Relaxed structures: Zn2Hg2SSe3

Biaxial strain was applied to Zn2Hg2SSe3 in the (0001) plane. Positive strain is tensile. The atoms and the rest of the lattice relaxed, so that the only stress is the imposed one.

Zn2Hg2SSe3 (P3m1), relaxed in HSE06 (VASP):
{"group": "P3m1", "cell": {"a": 4.145, "c": 13.653}, "sites": [["Hg", "1c", "2/3", "1/3", 0.2571], ["Hg", "1c", "2/3", "1/3", 0.746], ["S", "1b", "1/3", "2/3", 0.6785], ["Se", "1b", "1/3", "2/3", 0.1766], ["Se", "1c", "2/3", "1/3", 0.4503], ["Se", "1c", "2/3", "1/3", 0.9404], ["Zn", "1b", "1/3", "2/3", 0.5067], ["Zn", "1b", "1/3", "2/3", 0.9962]]}

Zn2Hg2SSe3 (P3m1), relaxed in PBEsol+U (VASP):
{"group": "P3m1", "cell": {"a": 4.076, "c": 13.492}, "sites": [["Hg", "1c", "2/3", "1/3", 0.2592], ["Hg", "1c", "2/3", "1/3", 0.7468], ["S", "1b", "1/3", "2/3", 0.6756], ["Se", "1b", "1/3", "2/3", 0.1736], ["Se", "1c", "2/3", "1/3", 0.4526], ["Se", "1c", "2/3", "1/3", 0.9418], ["Zn", "1b", "1/3", "2/3", 0.5069], ["Zn", "1b", "1/3", "2/3", 0.9953]]}

Zn2Hg2SSe3 (P3m1), relaxed in GAM (VASP):
{"group": "P3m1", "cell": {"a": 4.259, "c": 14.057}, "sites": [["Hg", "1c", "2/3", "1/3", 0.2577], ["Hg", "1c", "2/3", "1/3", 0.7453], ["S", "1b", "1/3", "2/3", 0.6771], ["Se", "1b", "1/3", "2/3", 0.1755], ["Se", "1c", "2/3", "1/3", 0.4514], ["Se", "1c", "2/3", "1/3", 0.94], ["Zn", "1b", "1/3", "2/3", 0.5086], ["Zn", "1b", "1/3", "2/3", 0.9962]]}

Zn2Hg2SSe3 (P3m1), relaxed in LDA (SIESTA):
{"group": "P3m1", "cell": {"a": 4.082, "c": 13.178}, "sites": [["Hg", "1c", "2/3", "1/3", 0.2557], ["Hg", "1c", "2/3", "1/3", 0.7419], ["S", "1b", "1/3", "2/3", 0.6814], ["Se", "1b", "1/3", "2/3", 0.1773], ["Se", "1c", "2/3", "1/3", 0.4528], ["Se", "1c", "2/3", "1/3", 0.9406], ["Zn", "1b", "1/3", "2/3", 0.508], ["Zn", "1b", "1/3", "2/3", 0.994]]}

Zn2Hg2SSe3 (P3m1), +0.8% biaxial strain in the (0001) plane, relaxed in HSE06 (VASP):
{"group": "P3m1", "cell": {"a": 4.178, "c": 13.579}, "sites": [["Hg", "1c", "2/3", "1/3", 0.2561], ["Hg", "1c", "2/3", "1/3", 0.7451], ["S", "1b", "1/3", "2/3", 0.6792], ["Se", "1b", "1/3", "2/3", 0.1774], ["Se", "1c", "2/3", "1/3", 0.4509], ["Se", "1c", "2/3", "1/3", 0.9409], ["Zn", "1b", "1/3", "2/3", 0.5063], ["Zn", "1b", "1/3", "2/3", 0.9958]]}

Zn2Hg2SSe3 (P3m1), +0.8% biaxial strain in the (0001) plane, relaxed in PBEsol (GPAW):
{"group": "P3m1", "cell": {"a": 4.132, "c": 13.492}, "sites": [["Hg", "1c", "2/3", "1/3", 0.2574], ["Hg", "1c", "2/3", "1/3", 0.7454], ["S", "1b", "1/3", "2/3", 0.6782], ["Se", "1b", "1/3", "2/3", 0.1759], ["Se", "1c", "2/3", "1/3", 0.4519], ["Se", "1c", "2/3", "1/3", 0.9415], ["Zn", "1b", "1/3", "2/3", 0.5064], ["Zn", "1b", "1/3", "2/3", 0.9951]]}

Zn2Hg2SSe3 (P3m1), +0.8% biaxial strain in the (0001) plane, relaxed in r2SCAN (VASP):
{"group": "P3m1", "cell": {"a": 4.159, "c": 13.592}, "sites": [["Hg", "1c", "2/3", "1/3", 0.2573], ["Hg", "1c", "2/3", "1/3", 0.7459], ["S", "1b", "1/3", "2/3", 0.6777], ["Se", "1b", "1/3", "2/3", 0.1757], ["Se", "1c", "2/3", "1/3", 0.4516], ["Se", "1c", "2/3", "1/3", 0.9414], ["Zn", "1b", "1/3", "2/3", 0.5065], ["Zn", "1b", "1/3", "2/3", 0.9956]]}

Zn2Hg2SSe3 (P3m1), +0.8% biaxial strain in the (0001) plane, relaxed in PBEsol+U (VASP):
{"group": "P3m1", "cell": {"a": 4.108, "c": 13.413}, "sites": [["Hg", "1c", "2/3", "1/3", 0.2581], ["Hg", "1c", "2/3", "1/3", 0.7458], ["S", "1b", "1/3", "2/3", 0.6764], ["Se", "1b", "1/3", "2/3", 0.1744], ["Se", "1c", "2/3", "1/3", 0.4532], ["Se", "1c", "2/3", "1/3", 0.9424], ["Zn", "1b", "1/3", "2/3", 0.5065], ["Zn", "1b", "1/3", "2/3", 0.9948]]}

Zn2Hg2SSe3 (P3m1), +0.8% biaxial strain in the (0001) plane, relaxed in GAM (VASP):
{"group": "P3m1", "cell": {"a": 4.293, "c": 13.993}, "sites": [["Hg", "1c", "2/3", "1/3", 0.2569], ["Hg", "1c", "2/3", "1/3", 0.7447], ["S", "1b", "1/3", "2/3", 0.6776], ["Se", "1b", "1/3", "2/3", 0.1761], ["Se", "1c", "2/3", "1/3", 0.4517], ["Se", "1c", "2/3", "1/3", 0.9404], ["Zn", "1b", "1/3", "2/3", 0.5084], ["Zn", "1b", "1/3", "2/3", 0.996]]}

Zn2Hg2SSe3 (P3m1), +0.8% biaxial strain in the (0001) plane, relaxed in LDA (SIESTA):
{"group": "P3m1", "cell": {"a": 4.115, "c": 13.075}, "sites": [["Hg", "1c", "2/3", "1/3", 0.2544], ["Hg", "1c", "2/3", "1/3", 0.7405], ["S", "1b", "1/3", "2/3", 0.6825], ["Se", "1b", "1/3", "2/3", 0.1784], ["Se", "1c", "2/3", "1/3", 0.4537], ["Se", "1c", "2/3", "1/3", 0.9415], ["Zn", "1b", "1/3", "2/3", 0.5074], ["Zn", "1b", "1/3", "2/3", 0.9933]]}

Zn2Hg2SSe3 (P3m1), +1.6% biaxial strain in the (0001) plane, relaxed in HSE06 (VASP):
{"group": "P3m1", "cell": {"a": 4.211, "c": 13.505}, "sites": [["Hg", "1c", "2/3", "1/3", 0.2552], ["Hg", "1c", "2/3", "1/3", 0.7442], ["S", "1b", "1/3", "2/3", 0.6799], ["Se", "1b", "1/3", "2/3", 0.1782], ["Se", "1c", "2/3", "1/3", 0.4514], ["Se", "1c", "2/3", "1/3", 0.9415], ["Zn", "1b", "1/3", "2/3", 0.5059], ["Zn", "1b", "1/3", "2/3", 0.9955]]}

Zn2Hg2SSe3 (P3m1), +1.6% biaxial strain in the (0001) plane, relaxed in PBEsol (GPAW):
{"group": "P3m1", "cell": {"a": 4.165, "c": 13.413}, "sites": [["Hg", "1c", "2/3", "1/3", 0.2563], ["Hg", "1c", "2/3", "1/3", 0.7444], ["S", "1b", "1/3", "2/3", 0.679], ["Se", "1b", "1/3", "2/3", 0.1767], ["Se", "1c", "2/3", "1/3", 0.4525], ["Se", "1c", "2/3", "1/3", 0.9421], ["Zn", "1b", "1/3", "2/3", 0.5061], ["Zn", "1b", "1/3", "2/3", 0.9946]]}

Zn2Hg2SSe3 (P3m1), +1.6% biaxial strain in the (0001) plane, relaxed in r2SCAN (VASP):
{"group": "P3m1", "cell": {"a": 4.192, "c": 13.519}, "sites": [["Hg", "1c", "2/3", "1/3", 0.2563], ["Hg", "1c", "2/3", "1/3", 0.745], ["S", "1b", "1/3", "2/3", 0.6784], ["Se", "1b", "1/3", "2/3", 0.1765], ["Se", "1c", "2/3", "1/3", 0.4521], ["Se", "1c", "2/3", "1/3", 0.942], ["Zn", "1b", "1/3", "2/3", 0.5061], ["Zn", "1b", "1/3", "2/3", 0.9953]]}

Zn2Hg2SSe3 (P3m1), +1.6% biaxial strain in the (0001) plane, relaxed in PBEsol+U (VASP):
{"group": "P3m1", "cell": {"a": 4.141, "c": 13.337}, "sites": [["Hg", "1c", "2/3", "1/3", 0.2571], ["Hg", "1c", "2/3", "1/3", 0.7449], ["S", "1b", "1/3", "2/3", 0.6773], ["Se", "1b", "1/3", "2/3", 0.1752], ["Se", "1c", "2/3", "1/3", 0.4537], ["Se", "1c", "2/3", "1/3", 0.943], ["Zn", "1b", "1/3", "2/3", 0.5062], ["Zn", "1b", "1/3", "2/3", 0.9944]]}

Zn2Hg2SSe3 (P3m1), +1.6% biaxial strain in the (0001) plane, relaxed in GAM (VASP):
{"group": "P3m1", "cell": {"a": 4.327, "c": 13.929}, "sites": [["Hg", "1c", "2/3", "1/3", 0.2559], ["Hg", "1c", "2/3", "1/3", 0.7442], ["S", "1b", "1/3", "2/3", 0.6783], ["Se", "1b", "1/3", "2/3", 0.1764], ["Se", "1c", "2/3", "1/3", 0.4519], ["Se", "1c", "2/3", "1/3", 0.9408], ["Zn", "1b", "1/3", "2/3", 0.5085], ["Zn", "1b", "1/3", "2/3", 0.9957]]}

Zn2Hg2SSe3 (P3m1), +1.6% biaxial strain in the (0001) plane, relaxed in LDA (SIESTA):
{"group": "P3m1", "cell": {"a": 4.147, "c": 12.974}, "sites": [["Hg", "1c", "2/3", "1/3", 0.253], ["Hg", "1c", "2/3", "1/3", 0.7393], ["S", "1b", "1/3", "2/3", 0.6836], ["Se", "1b", "1/3", "2/3", 0.1794], ["Se", "1c", "2/3", "1/3", 0.4545], ["Se", "1c", "2/3", "1/3", 0.9424], ["Zn", "1b", "1/3", "2/3", 0.507], ["Zn", "1b", "1/3", "2/3", 0.9926]]}

Zn2Hg2SSe3 (P3m1), +2.4% biaxial strain in the (0001) plane, relaxed in HSE06 (VASP):
{"group": "P3m1", "cell": {"a": 4.244, "c": 13.434}, "sites": [["Hg", "1c", "2/3", "1/3", 0.2542], ["Hg", "1c", "2/3", "1/3", 0.7434], ["S", "1b", "1/3", "2/3", 0.6806], ["Se", "1b", "1/3", "2/3", 0.179], ["Se", "1c", "2/3", "1/3", 0.4518], ["Se", "1c", "2/3", "1/3", 0.942], ["Zn", "1b", "1/3", "2/3", 0.5057], ["Zn", "1b", "1/3", "2/3", 0.9951]]}

Zn2Hg2SSe3 (P3m1), +2.4% biaxial strain in the (0001) plane, relaxed in PBEsol (GPAW):
{"group": "P3m1", "cell": {"a": 4.197, "c": 13.335}, "sites": [["Hg", "1c", "2/3", "1/3", 0.2553], ["Hg", "1c", "2/3", "1/3", 0.7434], ["S", "1b", "1/3", "2/3", 0.6798], ["Se", "1b", "1/3", "2/3", 0.1776], ["Se", "1c", "2/3", "1/3", 0.4531], ["Se", "1c", "2/3", "1/3", 0.9426], ["Zn", "1b", "1/3", "2/3", 0.5057], ["Zn", "1b", "1/3", "2/3", 0.9942]]}

Zn2Hg2SSe3 (P3m1), +2.4% biaxial strain in the (0001) plane, relaxed in r2SCAN (VASP):
{"group": "P3m1", "cell": {"a": 4.225, "c": 13.447}, "sites": [["Hg", "1c", "2/3", "1/3", 0.2553], ["Hg", "1c", "2/3", "1/3", 0.7441], ["S", "1b", "1/3", "2/3", 0.6792], ["Se", "1b", "1/3", "2/3", 0.1772], ["Se", "1c", "2/3", "1/3", 0.4526], ["Se", "1c", "2/3", "1/3", 0.9425], ["Zn", "1b", "1/3", "2/3", 0.5059], ["Zn", "1b", "1/3", "2/3", 0.9949]]}

Zn2Hg2SSe3 (P3m1), +2.4% biaxial strain in the (0001) plane, relaxed in PBEsol+U (VASP):
{"group": "P3m1", "cell": {"a": 4.174, "c": 13.262}, "sites": [["Hg", "1c", "2/3", "1/3", 0.256], ["Hg", "1c", "2/3", "1/3", 0.7439], ["S", "1b", "1/3", "2/3", 0.678], ["Se", "1b", "1/3", "2/3", 0.176], ["Se", "1c", "2/3", "1/3", 0.4542], ["Se", "1c", "2/3", "1/3", 0.9435], ["Zn", "1b", "1/3", "2/3", 0.5059], ["Zn", "1b", "1/3", "2/3", 0.994]]}

Zn2Hg2SSe3 (P3m1), +2.4% biaxial strain in the (0001) plane, relaxed in GAM (VASP):
{"group": "P3m1", "cell": {"a": 4.361, "c": 13.868}, "sites": [["Hg", "1c", "2/3", "1/3", 0.2552], ["Hg", "1c", "2/3", "1/3", 0.7437], ["S", "1b", "1/3", "2/3", 0.6787], ["Se", "1b", "1/3", "2/3", 0.177], ["Se", "1c", "2/3", "1/3", 0.4521], ["Se", "1c", "2/3", "1/3", 0.9412], ["Zn", "1b", "1/3", "2/3", 0.5083], ["Zn", "1b", "1/3", "2/3", 0.9956]]}

Zn2Hg2SSe3 (P3m1), +2.4% biaxial strain in the (0001) plane, relaxed in LDA (SIESTA):
{"group": "P3m1", "cell": {"a": 4.18, "c": 12.875}, "sites": [["Hg", "1c", "2/3", "1/3", 0.2515], ["Hg", "1c", "2/3", "1/3", 0.7381], ["S", "1b", "1/3", "2/3", 0.6847], ["Se", "1b", "1/3", "2/3", 0.1804], ["Se", "1c", "2/3", "1/3", 0.4553], ["Se", "1c", "2/3", "1/3", 0.9433], ["Zn", "1b", "1/3", "2/3", 0.5065], ["Zn", "1b", "1/3", "2/3", 0.9919]]}

Zn2Hg2SSe3 (P3m1), +2.4% biaxial strain in the (0001) plane, other dimensions held, relaxed in HSE06 (VASP):
{"group": "P3m1", "cell": {"a": 4.244, "c": 13.652}, "sites": [["Hg", "1c", "2/3", "1/3", 0.255], ["Hg", "1c", "2/3", "1/3", 0.7443], ["S", "1b", "1/3", "2/3", 0.6797], ["Se", "1b", "1/3", "2/3", 0.1783], ["Se", "1c", "2/3", "1/3", 0.4509], ["Se", "1c", "2/3", "1/3", 0.9411], ["Zn", "1b", "1/3", "2/3", 0.5064], ["Zn", "1b", "1/3", "2/3", 0.996]]}

Zn2Hg2SSe3 (P3m1), +2.4% biaxial strain in the (0001) plane, other dimensions held, relaxed in PBEsol (GPAW):
{"group": "P3m1", "cell": {"a": 4.197, "c": 13.572}, "sites": [["Hg", "1c", "2/3", "1/3", 0.2562], ["Hg", "1c", "2/3", "1/3", 0.7444], ["S", "1b", "1/3", "2/3", 0.6788], ["Se", "1b", "1/3", "2/3", 0.1769], ["Se", "1c", "2/3", "1/3", 0.4519], ["Se", "1c", "2/3", "1/3", 0.9416], ["Zn", "1b", "1/3", "2/3", 0.5066], ["Zn", "1b", "1/3", "2/3", 0.9953]]}

Zn2Hg2SSe3 (P3m1), +2.4% biaxial strain in the (0001) plane, other dimensions held, relaxed in r2SCAN (VASP):
{"group": "P3m1", "cell": {"a": 4.225, "c": 13.673}, "sites": [["Hg", "1c", "2/3", "1/3", 0.2562], ["Hg", "1c", "2/3", "1/3", 0.745], ["S", "1b", "1/3", "2/3", 0.6781], ["Se", "1b", "1/3", "2/3", 0.1767], ["Se", "1c", "2/3", "1/3", 0.4516], ["Se", "1c", "2/3", "1/3", 0.9417], ["Zn", "1b", "1/3", "2/3", 0.5064], ["Zn", "1b", "1/3", "2/3", 0.9961]]}

Zn2Hg2SSe3 (P3m1), +2.4% biaxial strain in the (0001) plane, other dimensions held, relaxed in PBEsol+U (VASP):
{"group": "P3m1", "cell": {"a": 4.174, "c": 13.492}, "sites": [["Hg", "1c", "2/3", "1/3", 0.2569], ["Hg", "1c", "2/3", "1/3", 0.7447], ["S", "1b", "1/3", "2/3", 0.6771], ["Se", "1b", "1/3", "2/3", 0.1755], ["Se", "1c", "2/3", "1/3", 0.4531], ["Se", "1c", "2/3", "1/3", 0.9425], ["Zn", "1b", "1/3", "2/3", 0.5067], ["Zn", "1b", "1/3", "2/3", 0.9952]]}

Zn2Hg2SSe3 (P3m1), +2.4% biaxial strain in the (0001) plane, other dimensions held, relaxed in GAM (VASP):
{"group": "P3m1", "cell": {"a": 4.361, "c": 14.057}, "sites": [["Hg", "1c", "2/3", "1/3", 0.256], ["Hg", "1c", "2/3", "1/3", 0.7441], ["S", "1b", "1/3", "2/3", 0.6778], ["Se", "1b", "1/3", "2/3", 0.1767], ["Se", "1c", "2/3", "1/3", 0.4517], ["Se", "1c", "2/3", "1/3", 0.9405], ["Zn", "1b", "1/3", "2/3", 0.5087], ["Zn", "1b", "1/3", "2/3", 0.9963]]}

Zn2Hg2SSe3 (P3m1), +2.4% biaxial strain in the (0001) plane, other dimensions held, relaxed in LDA (SIESTA):
{"group": "P3m1", "cell": {"a": 4.18, "c": 13.18}, "sites": [["Hg", "1c", "2/3", "1/3", 0.2531], ["Hg", "1c", "2/3", "1/3", 0.7395], ["S", "1b", "1/3", "2/3", 0.683], ["Se", "1b", "1/3", "2/3", 0.1796], ["Se", "1c", "2/3", "1/3", 0.4535], ["Se", "1c", "2/3", "1/3", 0.9414], ["Zn", "1b", "1/3", "2/3", 0.5078], ["Zn", "1b", "1/3", "2/3", 0.9938]]}
